Computed properties of Zr6FeNi (I4/mmm)

This crystal was derived from Hf6FeNi (I4/mmm) by replacing Hf by Zr.

We optimised the atoms and lattice with plane-wave r2SCAN in VASP, keeping the symmetry. We then ran optPBE-vdW (VASP) on the result. For comparison we relaxed it with PBEsol (VASP) and the machine-learned potential MACE-MPA-0.

Computing times, on virtual CPUs of a shared Intel Xeon server
Method | k-points | One run
r2SCAN (VASP) | 8×8×8 | not given
r2SCAN (GPAW) | 8×8×8 | 21 min on 8 CPUs
PBEsol (VASP) | 8×8×8 | not given
optPBE-vdW (VASP) | 8×8×8 | not given
MACE-MPA-0 | n/a | under 1 s on 1 CPU
PBEsol+DMFT (w2dynamics) | 8×8×8 | not given
One run is the wall time to compute the 8-atom cell from scratch, at fixed geometry with those k-points, plus any analysis of its bands, orbitals and charges, which differs between methods. DMFT's k-points and times are for primitive cells, which can have fewer atoms, and one run covers its bands and all the iterations of its loop.

r2SCAN tends to overstate a metal's moments. optPBE-vdW is a nonlocal van der Waals functional whose exchange was fitted to molecular dimers. The density of states is a broadened average over interpolated bands, and can be 20% or more from the value at the Fermi level itself. The spins were started parallel, and another order may lie lower.

The crystal is tetragonal (I4/mmm). Its primitive cell in POSCAR format:
Zr6FeNi
1.0
-4.5768 0 0
0 -4.5768 0
-2.2884 -2.2884 7.505
Fe Ni Zr
1 1 6
Direct
0 0 0
0.5 0.5 0
0.752 0.752 0.496
0.248 0.248 0.504
0.8946 0.3946 0.2109
0.1054 0.6054 0.7891
0.3946 0.8946 0.2109
0.6054 0.1054 0.7891

Property | Method and value
Formation energy (eV/atom) | r2SCAN gives −0.081, PBEsol gives −0.150, MACE-MPA-0 gives −0.133
Spin moment per atom (μB) | r2SCAN gives 0.17, PBEsol gives 0.05, optPBE-vdW gives 0.06
Volume per atom (Å³) | r2SCAN gives 19.65, PBEsol gives 18.78, MACE-MPA-0 gives 19.62
Bulk modulus (GPa) | MACE-MPA-0 gives 108
Density of states at E_F (states/eV per atom) | r2SCAN gives 0.95, PBEsol gives 1.01, optPBE-vdW gives 1.07

It has no band gap in r2SCAN. Dynamical mean-field theory (PBEsol+DMFT in w2dynamics; U = 6.6 eV and J = 0.82 eV on Fe d; U = 8.5 eV and J = 0.93 eV on Ni d) describes the paramagnet at 600 K. Such results depend on U and J. The paramagnet is a Fermi liquid. It has a mass enhancement of 1.3 and no large unscreened d moment.

At 0 K, MACE-MPA-0 finds no imaginary vibration in a supercell of 64 atoms.